Relaxed structures from a DFT study of Ru on Ta's site in Ta3N5 (Cmcm)

They can include metastable forms and reference structures, such as a clean host or a free molecule. Learned potentials proposed many of the starting structures, and made any amorphous part.

A periodic cell (N50RuTa29, charge -3), relaxed in r2SCAN:
80
Lattice="0 -10.2616 0 0 0 10.2984 -9.6807 -5.1308 0" pbc="T T T"
Ta -7.745 -11.625 0.607
Ta -3.859 -11.634 0.615
Ta -5.81 -6.505 0.621
Ta -1.922 -6.5 0.609
N -9.678 -12.212 0.721
Ta -9.677 -6.482 0.651
N -5.8 -12.233 0.757
N -7.746 -7.097 0.769
N -3.879 -7.103 0.754
N -1.936 -1.965 0.772
N -7.746 -9.784 1.236
N -3.878 -9.78 1.223
N -0.001 -9.754 1.202
N -1.934 -4.653 1.23
N -5.804 -4.649 1.225
N -7.73 -12.662 2.567
Ta -7.785 -8.248 2.594
Ta -3.887 -8.234 2.575
Ta -0.011 -8.224 2.596
N -5.82 -7.563 2.573
N -1.952 -7.532 2.562
Ta -5.813 -3.1 2.583
Ta -1.92 -3.115 2.595
N -0.002 -2.475 2.565
N -3.861 -2.43 2.575
N -0.016 -9.767 3.762
N -7.725 -9.779 3.937
N -3.871 -9.783 3.91
N -5.808 -4.652 3.913
N -1.967 -4.654 3.934
N -5.785 -12.237 4.374
N -7.766 -7.057 4.401
N -3.892 -7.105 4.374
N 0 -7.024 4.377
N -1.913 -1.943 4.402
Ta -3.848 -11.631 4.536
Ta -5.821 -6.498 4.536
Ta -7.748 -11.669 4.55
Ta -1.93 -6.536 4.558
Ta -9.67 -6.342 4.66
Ru 0 -8.919 5.651
Ta -7.756 -8.905 5.764
Ta -3.865 -8.888 5.759
Ta -5.82 -3.759 5.77
Ta -1.925 -3.768 5.759
N -7.709 -13.424 5.878
N -9.676 -8.351 5.916
N -5.818 -8.284 5.907
N -1.972 -8.294 5.895
N -3.858 -3.154 5.903
N -7.7 -10.751 6.388
N -3.865 -10.75 6.376
N -5.796 -5.619 6.376
N -1.965 -5.62 6.387
N -9.674 -5.615 6.499
N -5.794 -12.977 7.724
N -9.675 -12.932 7.734
Ta -7.756 -12.319 7.679
Ta -3.852 -12.292 7.709
N -7.733 -7.872 7.747
N -3.889 -7.853 7.727
Ta -5.807 -7.163 7.713
Ta -1.901 -7.193 7.68
Ta -9.675 -7.122 7.693
N -1.941 -2.719 7.734
N -7.735 -10.75 9.066
N -3.871 -10.748 9.071
N -9.675 -5.63 9.111
N -5.81 -5.618 9.072
N -1.944 -5.62 9.065
N -7.733 -13.435 9.533
N -1.943 -8.305 9.53
N -3.867 -3.163 9.545
Ta -0.002 -8.903 9.644
N -5.811 -8.293 9.552
N -0.002 -3.177 9.568
Ta -7.765 -8.897 9.667
Ta -3.881 -8.893 9.672
Ta -5.81 -3.765 9.679
Ta -1.925 -3.773 9.671

A periodic cell (N50RuTa29, charge -1), relaxed in r2SCAN:
80
Lattice="0 -10.2616 0 0 0 10.2984 -9.6807 -5.1308 0" pbc="T T T"
Ta -7.726 -11.608 0.604
Ta -3.865 -11.618 0.616
Ta -5.804 -6.492 0.619
Ta -1.943 -6.479 0.608
N -9.679 -12.194 0.738
Ta -9.677 -6.472 0.655
N -5.8 -12.219 0.765
N -7.743 -7.082 0.772
N -3.877 -7.091 0.761
N -1.937 -1.952 0.773
N -9.676 -14.879 1.239
N -7.741 -9.765 1.232
N -3.876 -9.768 1.226
N -5.806 -4.638 1.227
N -1.947 -4.634 1.23
Ta -0.009 -8.17 2.531
N -7.735 -12.672 2.572
Ta -7.773 -8.234 2.581
Ta -3.887 -8.236 2.581
N -5.807 -7.552 2.584
N -1.947 -7.54 2.564
Ta -5.812 -3.103 2.582
Ta -1.928 -3.101 2.588
N -0.001 -2.466 2.57
N -3.874 -2.419 2.589
N -0.013 -9.756 3.85
N -7.732 -9.769 3.933
N -3.86 -9.777 3.925
N -5.815 -4.647 3.924
N -1.946 -4.64 3.933
N -5.815 -12.244 4.407
N -7.749 -7.076 4.405
N -3.864 -7.108 4.403
N 0.001 -7.045 4.355
N -1.928 -1.949 4.405
Ta -7.751 -11.626 4.534
Ta -3.866 -11.629 4.531
Ta -5.804 -6.494 4.533
Ta -1.924 -6.496 4.537
Ta -9.67 -6.451 4.664
Ru -0.002 -8.907 5.553
Ta -7.737 -8.895 5.776
Ta -3.837 -8.891 5.784
Ta -5.841 -3.758 5.785
Ta -1.938 -3.758 5.776
N -7.804 -13.445 5.922
N -9.675 -8.325 5.909
N -5.791 -8.304 5.917
N -1.874 -8.315 5.923
N -3.88 -3.17 5.909
N -7.725 -10.748 6.381
N -3.872 -10.745 6.376
N -9.669 -5.629 6.431
N -5.811 -5.616 6.375
N -1.95 -5.615 6.378
N -5.815 -12.967 7.705
Ta -7.771 -12.283 7.71
Ta -3.869 -12.282 7.72
N -7.734 -7.829 7.729
N -3.859 -7.837 7.712
Ta -5.794 -7.152 7.723
Ta -1.883 -7.152 7.713
Ta -9.674 -7.107 7.719
N -1.938 -2.69 7.724
N -9.675 -12.894 7.803
N -7.728 -10.728 9.076
N -3.872 -10.737 9.073
N -9.679 -5.606 9.111
N -5.799 -5.606 9.074
N -1.942 -5.598 9.072
N -5.806 -8.277 9.542
N -3.872 -3.147 9.538
N -7.731 -13.416 9.554
Ta 0 -8.875 9.649
N -1.942 -8.286 9.552
N -0.001 -3.154 9.556
Ta -7.758 -8.873 9.675
Ta -3.874 -8.88 9.676
Ta -5.812 -3.754 9.682
Ta -1.931 -3.749 9.68

A periodic cell (N50RuTa29, charge -1, atomic moments summing to 1.8 μB), relaxed in r2SCAN:
80
Lattice="0 -10.2616 0 0 0 10.2984 -9.6807 -5.1308 0" pbc="T T T"
Ta -7.739 -11.626 0.604
Ta -3.865 -11.632 0.614
Ta -9.677 -6.487 0.646
Ta -5.807 -6.502 0.616
Ta -1.931 -6.499 0.606
N 0.001 -7.086 0.734
N -5.804 -12.234 0.758
N -7.744 -7.094 0.765
N -3.875 -7.103 0.758
N -1.937 -1.965 0.765
N -7.747 -9.779 1.225
N -3.873 -9.78 1.222
N 0 -9.763 1.238
N -5.809 -4.648 1.224
N -1.939 -4.649 1.222
N -7.741 -12.672 2.571
Ta -7.776 -8.246 2.578
Ta -3.887 -8.241 2.572
Ta -0.008 -8.213 2.57
N -5.813 -7.567 2.576
N -1.943 -7.542 2.571
Ta -5.814 -3.108 2.577
Ta -1.927 -3.113 2.578
N -0.003 -2.457 2.567
N -3.87 -2.434 2.581
N -9.674 -14.879 3.87
N -7.746 -9.782 3.928
N -3.873 -9.788 3.915
N -5.808 -4.657 3.917
N -1.935 -4.649 3.925
N -5.805 -12.244 4.39
N -7.76 -7.084 4.393
N -3.877 -7.115 4.39
N -0.002 -7.062 4.393
N -1.92 -1.956 4.398
Ta -7.748 -11.647 4.537
Ta -3.864 -11.639 4.529
Ta -5.815 -6.505 4.526
Ta -1.931 -6.506 4.532
Ta -9.676 -6.414 4.618
Ru -0.019 -8.869 5.703
Ta -7.754 -8.903 5.763
Ta -3.877 -8.906 5.761
Ta -5.813 -3.773 5.769
Ta -1.926 -3.769 5.768
N -7.747 -13.448 5.893
N -9.676 -8.324 5.92
N -5.812 -8.3 5.906
N -1.931 -8.327 5.897
N -3.863 -3.166 5.906
N -7.718 -10.755 6.378
N -3.88 -10.755 6.373
N -9.651 -5.614 6.43
N -5.799 -5.624 6.37
N -1.957 -5.627 6.375
N -5.805 -12.98 7.71
Ta -7.753 -12.301 7.697
Ta -3.862 -12.292 7.717
N -3.871 -7.851 7.711
N -7.738 -7.838 7.73
Ta -5.796 -7.161 7.718
Ta -1.903 -7.166 7.704
Ta -9.667 -7.123 7.719
N -1.933 -2.7 7.723
N -9.677 -12.928 7.753
N -7.738 -10.745 9.066
N -3.872 -10.749 9.07
N -5.802 -5.62 9.068
N -1.935 -5.612 9.064
N -0.006 -0.485 9.104
N -7.737 -13.428 9.537
N -9.68 -8.291 9.549
N -5.807 -8.291 9.54
N -1.94 -8.295 9.537
N -3.871 -3.163 9.536
Ta -7.757 -8.893 9.671
Ta -3.875 -8.894 9.671
Ta -0.002 -8.89 9.66
Ta -5.812 -3.767 9.677
Ta -1.931 -3.761 9.674

A periodic cell (N50RuTa29, charge +1), relaxed in r2SCAN:
80
Lattice="0 -10.2616 0 0 0 10.2984 -9.6807 -5.1308 0" pbc="T T T"
Ta -7.737 -11.647 0.633
Ta -3.869 -11.634 0.613
Ta -9.674 -6.519 0.622
Ta -5.794 -6.503 0.619
Ta -1.924 -6.511 0.629
N -9.676 -12.257 0.768
N -5.806 -12.243 0.761
N -7.74 -7.114 0.77
N -3.862 -7.109 0.761
N -1.932 -1.981 0.767
N -9.674 -14.934 1.237
N -7.707 -9.787 1.237
N -3.838 -9.786 1.225
N -5.824 -4.657 1.226
N -1.951 -4.655 1.236
N -7.746 -12.683 2.575
Ta -7.686 -8.256 2.581
Ta -3.857 -8.254 2.584
Ta -0.009 -8.254 2.647
N -5.787 -7.589 2.575
N -1.927 -7.553 2.579
N -9.679 -7.524 2.588
Ta -5.836 -3.126 2.589
Ta -1.999 -3.129 2.584
N -3.887 -2.453 2.581
N -7.76 -9.764 3.938
N -3.885 -9.785 3.925
N -5.805 -4.659 3.926
N -1.919 -4.633 3.936
N -0.007 -9.771 3.974
Ta -9.672 -6.539 4.338
N -9.674 -12.221 4.385
N -5.821 -12.247 4.406
N -7.724 -7.073 4.375
N -3.849 -7.11 4.399
N -1.948 -1.947 4.388
Ta -7.765 -11.635 4.544
Ta -3.885 -11.632 4.54
Ta -1.899 -6.501 4.544
Ta -5.775 -6.502 4.553
Ta -7.741 -8.865 5.765
Ta -3.84 -8.897 5.764
Ta -5.837 -3.766 5.765
Ta -1.933 -3.728 5.771
Ru -9.676 -14.142 5.943
N -7.776 -13.428 5.896
N -5.802 -8.304 5.917
N -1.891 -8.294 5.895
N -9.671 -8.126 5.901
N -3.867 -3.171 5.915
N -7.762 -10.724 6.378
N -3.853 -10.747 6.378
N -5.8 -5.62 6.379
N -1.894 -5.592 6.378
N -9.67 -5.448 6.551
N -9.669 -12.985 7.668
N -5.816 -12.959 7.711
Ta -7.728 -12.268 7.713
Ta -3.867 -12.288 7.72
N -7.731 -7.828 7.742
N -3.847 -7.822 7.709
Ta -5.782 -7.159 7.731
Ta -1.92 -7.138 7.706
N -1.933 -2.698 7.735
Ta -9.661 -7.219 7.842
N -3.865 -10.753 9.077
N -7.755 -10.748 9.08
N -9.672 -5.622 9.063
N -5.813 -5.624 9.079
N -1.924 -5.617 9.08
N -7.753 -13.416 9.531
N -9.674 -8.318 9.55
N -5.783 -8.311 9.535
N -1.912 -8.287 9.526
N -3.883 -3.178 9.533
Ta -9.678 -14.009 9.747
Ta -7.704 -8.916 9.698
Ta -3.848 -8.899 9.687
Ta -5.823 -3.768 9.686
Ta -1.97 -3.783 9.695

A periodic cell (N50RuTa29, charge +1, atomic moments summing to 1.8 μB), relaxed in r2SCAN:
80
Lattice="0 -10.2616 0 0 0 10.2984 -9.6807 -5.1308 0" pbc="T T T"
Ta -7.735 -11.633 0.616
Ta -3.872 -11.63 0.608
Ta -5.805 -6.498 0.609
Ta -1.944 -6.5 0.62
Ta 0 -1.355 0.628
N -5.807 -12.235 0.758
N -7.749 -7.101 0.762
N -3.878 -7.104 0.757
N -0.003 -7.096 0.754
N -1.934 -1.969 0.761
N -7.726 -9.774 1.223
N -3.859 -9.781 1.22
N -5.821 -4.651 1.22
N -1.954 -4.641 1.224
N -0.006 -9.777 1.251
N -7.751 -12.679 2.567
Ta -3.876 -8.251 2.578
Ta -7.731 -8.246 2.572
Ta -0.012 -8.217 2.559
N -5.805 -7.576 2.577
N -1.943 -7.545 2.568
Ta -5.832 -3.12 2.577
Ta -1.974 -3.115 2.576
N -3.888 -2.445 2.577
N -0.006 -2.4 2.595
N -7.764 -9.772 3.927
N -3.873 -9.786 3.921
N -5.818 -4.66 3.919
N -1.923 -4.639 3.926
N -9.668 -14.887 3.967
N -5.831 -12.25 4.403
N -7.737 -7.095 4.392
N -3.853 -7.118 4.407
N -0.001 -7.109 4.378
N -1.95 -1.959 4.394
Ta -7.768 -11.629 4.53
Ta -3.891 -11.633 4.528
Ta -9.676 -6.544 4.465
Ta -5.787 -6.508 4.531
Ta -1.91 -6.495 4.527
Ru -0.002 -8.974 5.753
Ta -7.744 -8.888 5.77
Ta -3.85 -8.897 5.775
Ta -5.834 -3.771 5.766
Ta -1.941 -3.754 5.774
N -7.826 -13.446 5.902
N -5.794 -8.324 5.909
N -1.843 -8.317 5.894
N -9.678 -8.223 5.902
N -3.884 -3.189 5.907
N -3.867 -10.753 6.369
N -7.758 -10.745 6.372
N -5.812 -5.626 6.367
N -1.913 -5.615 6.37
N -9.674 -5.54 6.386
N -9.672 -12.972 7.744
N -5.828 -12.971 7.695
Ta -7.755 -12.275 7.725
Ta -3.872 -12.289 7.716
N -7.734 -7.807 7.715
N -3.836 -7.836 7.689
Ta -5.779 -7.158 7.718
Ta -1.89 -7.14 7.726
N -1.934 -2.682 7.714
Ta -9.663 -7.157 7.774
N -3.874 -10.75 9.068
N -7.755 -10.739 9.072
N -9.679 -5.607 9.072
N -5.802 -5.62 9.067
N -1.919 -5.608 9.071
N -7.743 -13.416 9.547
N -9.677 -8.287 9.523
N -5.796 -8.299 9.524
N -1.932 -8.285 9.543
N -3.878 -3.168 9.525
Ta -7.731 -8.893 9.684
Ta -3.862 -8.898 9.68
Ta -0.001 -8.877 9.677
Ta -5.817 -3.767 9.677
Ta -1.949 -3.761 9.683

A periodic cell (N50RuTa29, charge +3), relaxed in r2SCAN:
80
Lattice="0 -10.2616 0 0 0 10.2984 -9.6807 -5.1308 0" pbc="T T T"
Ta -7.732 -11.637 0.609
Ta -3.885 -11.632 0.598
Ta -5.804 -6.5 0.6
Ta -1.963 -6.509 0.627
Ta -0.001 -1.374 0.613
N -5.816 -12.244 0.756
N -7.751 -7.115 0.764
N -3.881 -7.112 0.76
N -0.007 -7.113 0.753
N -1.939 -1.982 0.759
N -7.708 -9.783 1.22
N -3.853 -9.786 1.214
N -0.007 -9.793 1.242
N -5.844 -4.657 1.211
N -1.982 -4.65 1.22
Ta -0.008 -8.205 2.538
N -7.76 -12.686 2.568
Ta -7.687 -8.266 2.557
Ta -3.863 -8.273 2.579
N -5.79 -7.592 2.585
N -1.94 -7.55 2.564
Ta -5.842 -3.135 2.572
Ta -2.017 -3.125 2.562
N -3.905 -2.456 2.577
N -0.008 -2.399 2.589
N -7.786 -9.772 3.927
N -3.882 -9.8 3.923
N -5.799 -4.668 3.914
N -1.916 -4.634 3.917
N -9.653 -14.892 4.009
N -5.857 -12.268 4.416
N -7.731 -7.095 4.385
N -3.837 -7.141 4.434
N -0.014 -7.131 4.37
Ta -9.674 -6.607 4.353
N -1.962 -1.962 4.386
Ta -7.79 -11.624 4.522
Ta -3.914 -11.643 4.527
Ta -5.776 -6.505 4.517
Ta -1.907 -6.469 4.503
Ru -0.042 -9.014 5.77
Ta -7.757 -8.88 5.768
Ta -3.904 -8.914 5.783
Ta -5.828 -3.788 5.772
Ta -1.949 -3.736 5.784
N -7.861 -13.479 5.902
N -1.817 -8.383 5.89
N -5.813 -8.344 5.913
N -3.889 -3.208 5.906
N -0.005 -3.001 5.887
N -1.889 -5.618 6.349
N -3.887 -10.77 6.366
N -7.803 -10.744 6.362
N -5.84 -5.643 6.359
N -0.016 -0.309 6.524
N -5.849 -12.969 7.675
Ta -7.766 -12.26 7.718
Ta -3.89 -12.294 7.719
N -7.743 -7.826 7.72
N -3.831 -7.83 7.664
N -0.011 -7.849 7.706
Ta -5.783 -7.157 7.724
Ta -1.905 -7.097 7.739
N -1.947 -2.71 7.713
Ta -9.669 -7.201 7.821
N -0.003 -0.478 9.049
N -3.872 -10.756 9.065
N -7.755 -10.744 9.068
N -5.807 -5.623 9.066
N -1.933 -5.609 9.071
N -7.763 -13.408 9.531
N -5.791 -8.306 9.514
N -1.935 -8.276 9.535
N -3.898 -3.172 9.521
N -0.003 -3.171 9.532
Ta -7.716 -8.9 9.682
Ta -3.859 -8.905 9.678
Ta -0.012 -8.859 9.685
Ta -5.836 -3.766 9.674
Ta -1.976 -3.759 9.69

A periodic cell (N50RuTa29, charge -2, atomic moments summing to 0.9 μB), relaxed in r2SCAN:
80
Lattice="0 -10.2616 0 0 0 10.2984 -9.6807 -5.1308 0" pbc="T T T"
Ta -7.738 -11.631 0.601
Ta -3.861 -11.636 0.615
Ta -9.677 -6.486 0.649
Ta -5.807 -6.509 0.619
Ta -1.927 -6.502 0.602
N -9.678 -12.221 0.737
N -5.801 -12.238 0.76
N -7.745 -7.099 0.767
N -3.875 -7.106 0.757
N -1.936 -1.969 0.769
N -9.678 -14.894 1.221
N -7.745 -9.787 1.23
N -3.877 -9.784 1.224
N -5.805 -4.653 1.226
N -1.937 -4.656 1.228
N -7.733 -12.681 2.576
Ta -7.78 -8.253 2.583
Ta -3.89 -8.244 2.576
Ta -0.01 -8.217 2.583
N -5.815 -7.569 2.573
N -1.947 -7.551 2.57
Ta -5.81 -3.111 2.583
Ta -1.923 -3.12 2.587
N -0.002 -2.481 2.561
N -3.865 -2.435 2.579
N -0.01 -9.771 3.816
N -7.73 -9.785 3.933
N -3.87 -9.79 3.915
N -5.807 -4.659 3.918
N -1.957 -4.658 3.932
N -9.68 -12.164 4.37
N -5.793 -12.247 4.385
N -7.76 -7.079 4.395
N -3.885 -7.113 4.381
N -1.916 -1.958 4.399
Ta -7.743 -11.659 4.538
Ta -3.851 -11.64 4.531
Ta -5.817 -6.505 4.533
Ta -1.933 -6.527 4.544
Ta -9.67 -6.396 4.647
Ru -0.005 -8.888 5.634
Ta -7.748 -8.909 5.765
Ta -3.86 -8.9 5.766
Ta -5.822 -3.767 5.776
Ta -1.928 -3.775 5.765
N -7.73 -13.439 5.895
N -9.675 -8.348 5.916
N -5.811 -8.297 5.911
N -1.951 -8.311 5.904
N -3.861 -3.166 5.906
N -7.708 -10.758 6.384
N -3.87 -10.756 6.373
N -5.801 -5.625 6.374
N -1.956 -5.628 6.383
N -9.669 -5.626 6.453
N -5.798 -12.98 7.719
Ta -7.758 -12.315 7.683
Ta -3.859 -12.296 7.714
N -7.735 -7.853 7.737
N -3.88 -7.853 7.726
Ta -5.801 -7.166 7.718
Ta -1.895 -7.188 7.684
Ta -9.673 -7.125 7.701
N -1.936 -2.71 7.728
N -9.674 -12.936 7.753
N -7.738 -10.751 9.07
N -3.869 -10.752 9.071
N -9.679 -5.628 9.105
N -5.803 -5.622 9.072
N -1.937 -5.622 9.066
N -7.733 -13.436 9.538
N -5.809 -8.295 9.548
N -1.94 -8.305 9.537
N -3.868 -3.166 9.54
N -0.001 -3.174 9.557
Ta -7.761 -8.895 9.669
Ta -3.876 -8.895 9.672
Ta 0.001 -8.902 9.651
Ta -5.81 -3.769 9.681
Ta -1.928 -3.774 9.673

A periodic cell (N50RuTa29, atomic moments summing to 2.7 μB), relaxed in r2SCAN:
80
Lattice="0 -10.2616 0 0 0 10.2984 -9.6807 -5.1308 0" pbc="T T T"
Ta -7.739 -11.615 0.612
Ta -3.868 -11.622 0.616
Ta -9.678 -6.482 0.635
Ta -5.807 -6.49 0.617
Ta -1.936 -6.485 0.616
N -5.809 -12.221 0.763
N -7.747 -7.089 0.766
N -3.874 -7.09 0.761
N -0.001 -7.084 0.754
N -1.935 -1.957 0.767
N -7.749 -9.766 1.226
N -3.868 -9.77 1.224
N -5.817 -4.639 1.226
N -1.934 -4.633 1.226
N -0.002 -9.762 1.252
N -7.753 -12.669 2.58
Ta -7.757 -8.237 2.576
Ta -3.882 -8.235 2.575
Ta -0.013 -8.217 2.572
N -5.813 -7.567 2.576
N -1.939 -7.536 2.577
Ta -5.824 -3.103 2.578
Ta -1.947 -3.104 2.58
N -3.877 -2.435 2.579
N -0.004 -2.399 2.591
N -7.762 -9.773 3.932
N -3.868 -9.779 3.919
N -5.81 -4.648 3.922
N -1.915 -4.642 3.931
N -0.005 -9.732 3.956
N -5.812 -12.231 4.394
N -7.747 -7.085 4.39
N -3.871 -7.103 4.393
N -0.003 -7.107 4.425
N -1.933 -1.955 4.394
Ta -7.75 -11.635 4.541
Ta -3.871 -11.63 4.531
Ta -5.805 -6.497 4.531
Ta -1.931 -6.499 4.541
Ta -9.675 -6.481 4.555
Ru -0.002 -8.875 5.742
Ta -7.743 -8.887 5.77
Ta -3.864 -8.899 5.764
Ta -5.816 -3.766 5.771
Ta -1.931 -3.752 5.773
N -7.754 -13.445 5.904
N -5.807 -8.295 5.914
N -1.919 -8.315 5.909
N -9.673 -8.248 5.911
N -3.863 -3.165 5.91
N -7.738 -10.741 6.38
N -3.873 -10.746 6.374
N -5.799 -5.616 6.372
N -1.939 -5.61 6.378
N -9.667 -5.549 6.394
N -9.672 -12.966 7.719
N -5.804 -12.959 7.714
Ta -7.739 -12.286 7.708
Ta -3.857 -12.278 7.722
N -7.737 -7.819 7.73
N -3.862 -7.832 7.715
Ta -1.911 -7.155 7.712
Ta -9.664 -7.103 7.73
Ta -5.792 -7.148 7.723
N -1.925 -2.681 7.723
N -7.749 -10.735 9.069
N -3.867 -10.739 9.073
N -9.678 -5.59 9.087
N -5.804 -5.608 9.072
N -1.924 -5.604 9.069
N -7.739 -13.41 9.54
N -9.678 -8.265 9.531
N -5.804 -8.287 9.541
N -1.932 -8.278 9.541
N -3.868 -3.157 9.538
Ta -7.747 -8.882 9.672
Ta -3.87 -8.884 9.677
Ta 0.001 -8.868 9.68
Ta -5.81 -3.755 9.68
Ta -1.932 -3.753 9.675

A periodic cell (N50RuTa29, charge +2, atomic moments summing to 0.9 μB), relaxed in r2SCAN:
80
Lattice="0 -10.2616 0 0 0 10.2984 -9.6807 -5.1308 0" pbc="T T T"
Ta -7.729 -11.645 0.629
Ta -3.871 -11.638 0.613
Ta -9.672 -6.523 0.623
Ta -5.791 -6.505 0.615
Ta -1.933 -6.512 0.629
N -9.675 -12.257 0.773
N -5.806 -12.247 0.763
N -7.738 -7.12 0.772
N -3.861 -7.115 0.764
N -1.931 -1.986 0.768
N -7.702 -9.789 1.235
N -3.835 -9.79 1.224
N -5.829 -4.66 1.224
N -1.955 -4.658 1.234
N -9.674 -14.936 1.252
N -7.748 -12.688 2.579
Ta -7.678 -8.262 2.576
Ta -3.852 -8.263 2.587
Ta -0.004 -8.232 2.615
N -5.782 -7.591 2.583
N -1.925 -7.556 2.581
N -9.678 -7.528 2.591
Ta -5.833 -3.134 2.586
Ta -2.004 -3.133 2.578
N -3.89 -2.46 2.584
N -7.763 -9.768 3.938
N -3.881 -9.794 3.928
N -5.798 -4.664 3.927
N -1.91 -4.635 3.936
N -9.671 -14.891 4.022
Ta -9.669 -6.569 4.345
N -5.83 -12.258 4.415
N -9.675 -12.238 4.386
N -7.723 -7.084 4.383
N -3.84 -7.125 4.416
N -1.947 -1.952 4.386
Ta -7.766 -11.628 4.535
Ta -3.892 -11.639 4.538
Ta -5.77 -6.508 4.542
Ta -1.898 -6.492 4.534
Ta -7.741 -8.87 5.772
Ta -3.857 -8.911 5.773
Ta -5.82 -3.782 5.773
Ta -1.933 -3.735 5.778
Ru -9.678 -14.137 5.895
N -7.805 -13.457 5.901
N -5.8 -8.322 5.919
N -1.86 -8.327 5.897
N -9.672 -8.118 5.897
N -3.868 -3.189 5.914
N -3.861 -10.76 6.377
N -7.777 -10.734 6.374
N -5.806 -5.632 6.377
N -1.883 -5.603 6.374
N -9.678 -5.44 6.566
N -9.669 -12.993 7.668
N -5.825 -12.966 7.699
Ta -7.734 -12.263 7.721
Ta -3.87 -12.293 7.727
N -7.731 -7.833 7.738
N -3.836 -7.83 7.694
Ta -5.776 -7.163 7.732
Ta -1.911 -7.13 7.718
N -1.933 -2.706 7.733
Ta -9.659 -7.216 7.841
N -7.749 -10.751 9.079
N -3.862 -10.757 9.077
N -9.672 -5.618 9.064
N -5.807 -5.628 9.078
N -1.925 -5.619 9.08
N -7.756 -13.416 9.532
N -5.778 -8.314 9.531
N -1.908 -8.286 9.527
N -3.886 -3.18 9.531
N -9.672 -8.313 9.552
Ta -9.677 -14.01 9.747
Ta -7.701 -8.912 9.696
Ta -3.844 -8.904 9.688
Ta -5.824 -3.772 9.684
Ta -1.968 -3.778 9.695

A periodic cell (N50RuTa29, charge +3), relaxed in r2SCAN:
80
Lattice="0 -10.2616 0 0 0 10.2984 -9.6807 -5.1308 0" pbc="T T T"
Ta -7.725 -11.617 0.613
Ta -3.872 -11.626 0.606
Ta -9.627 -6.476 0.62
Ta -5.755 -6.487 0.615
N -9.661 -12.24 0.745
Ta -1.923 -6.523 0.667
N -1.902 -1.97 0.737
N -5.802 -12.233 0.752
N -7.706 -7.096 0.759
N -3.847 -7.112 0.778
N -9.644 -14.912 1.199
N -7.688 -9.766 1.225
N -3.848 -9.781 1.222
N -5.832 -4.649 1.219
N -1.979 -4.644 1.23
Ta -1.992 -3.097 2.535
N -3.877 -2.439 2.548
Ta -9.64 -13.391 2.568
N -7.747 -12.685 2.575
Ta -3.824 -8.287 2.611
Ta -7.649 -8.247 2.571
N -5.741 -7.589 2.604
N -9.66 -7.507 2.56
N -1.904 -7.54 2.556
Ta -5.823 -3.119 2.559
N -3.769 -9.798 3.946
N -7.77 -9.743 3.935
N -5.728 -4.652 3.912
N -1.86 -4.604 3.888
N -9.659 -14.916 3.953
Ta -9.667 -6.573 4.305
N -5.815 -12.239 4.368
N -0.006 -7.138 4.408
N -7.704 -7.048 4.36
Ta -1.883 -6.395 4.413
N -1.956 -2.023 4.385
Ta -7.748 -11.612 4.535
Ta -3.894 -11.646 4.52
N -3.769 -7.178 4.501
Ta -5.751 -6.477 4.522
Ru -9.52 -13.988 5.677
Ta -4.03 -8.921 5.826
Ta -7.804 -8.845 5.769
Ta -5.8 -3.75 5.771
Ta -1.928 -3.706 5.799
N -7.72 -13.341 5.906
N -5.855 -8.348 5.909
N -9.677 -8.011 5.916
N -3.849 -3.209 5.908
N -1.762 -9.366 6.216
N -1.064 -10.34 6.319
N -1.869 -5.679 6.293
N -4.088 -10.803 6.362
N -7.842 -10.693 6.375
N -5.838 -5.621 6.356
N -3.769 -7.81 7.591
N -5.806 -12.981 7.713
Ta -3.897 -12.282 7.719
Ta -7.756 -12.236 7.71
N -7.713 -7.776 7.741
N -0.003 -7.762 7.733
Ta -5.772 -7.113 7.738
N -1.944 -2.741 7.731
Ta -1.862 -6.982 7.823
Ta -9.672 -7.216 7.9
N -9.652 -5.598 8.996
N -7.69 -10.723 9.077
N -3.798 -10.748 9.065
N -5.745 -5.613 9.074
N -1.889 -5.579 9.095
N -7.737 -13.404 9.521
N -9.652 -8.315 9.521
N -5.738 -8.292 9.504
Ta -9.659 -13.973 9.641
N -1.917 -8.262 9.557
N -3.878 -3.16 9.555
Ta -7.654 -8.888 9.681
Ta -3.816 -8.905 9.695
Ta -5.822 -3.747 9.672
Ta -1.981 -3.72 9.725
